Relaxed structures: MnCoTe2S2

Biaxial strain was applied to MnCoTe2S2 in the (001) plane. Positive strain is tensile. Indices refer to the conventional cell of the ordered crystal (Pm). The atoms and the rest of the lattice relaxed, so that the only stress is the imposed one.

MnCoTe2S2 (Pm), +1.2% biaxial strain in the (001) plane, spin-polarized, relaxed in PBE (Quantum ESPRESSO) (doubtful):
{"group": "Pm", "cell": {"a": 5.127, "b": 3.717, "c": 6.004, "beta": 91.06}, "sites": [["Co", "1b", 0.4888, 0.5, 0.4676], ["Mn", "1a", 0.9852, 0, 0.0363], ["S", "1a", 0.2292, 0, 0.3584], ["S", "1b", 0.7192, 0.5, 0.1449], ["Te", "1a", 0.7853, 0, 0.6285], ["Te", "1b", 0.2923, 0.5, 0.8643]]}

MnCoTe2S2 (Pm), +2.4% biaxial strain in the (001) plane, spin-polarized, relaxed in PBE (Quantum ESPRESSO) (doubtful):
{"group": "Pm", "cell": {"a": 5.187, "b": 3.761, "c": 5.98, "beta": 91.11}, "sites": [["Co", "1b", 0.4896, 0.5, 0.4681], ["Mn", "1a", 0.9847, 0, 0.0373], ["S", "1a", 0.2318, 0, 0.3592], ["S", "1b", 0.7186, 0.5, 0.1439], ["Te", "1a", 0.7835, 0, 0.6277], ["Te", "1b", 0.2918, 0.5, 0.8638]]}

MnCoTe2S2 (Pm), +3.6% biaxial strain in the (001) plane, spin-polarized, relaxed in PBE (Quantum ESPRESSO) (doubtful):
{"group": "Pm", "cell": {"a": 5.248, "b": 3.805, "c": 5.959, "beta": 91.21}, "sites": [["Co", "1b", 0.4905, 0.5, 0.4685], ["Mn", "1a", 0.9839, 0, 0.0389], ["S", "1a", 0.2352, 0, 0.3598], ["S", "1b", 0.7175, 0.5, 0.1431], ["Te", "1a", 0.7818, 0, 0.6267], ["Te", "1b", 0.2911, 0.5, 0.863]]}

MnCoTe2S2 (Pm), +3.6% biaxial strain in the (001) plane, other dimensions held, spin-polarized, relaxed in PBE (Quantum ESPRESSO) (doubtful):
{"group": "Pm", "cell": {"a": 5.248, "b": 3.805, "c": 6.026, "beta": 91.0}, "sites": [["Co", "1b", 0.4909, 0.5, 0.4678], ["Mn", "1a", 0.9832, 0, 0.0402], ["S", "1a", 0.2362, 0, 0.3595], ["S", "1b", 0.7169, 0.5, 0.1442], ["Te", "1a", 0.7819, 0, 0.6267], ["Te", "1b", 0.2908, 0.5, 0.8616]]}
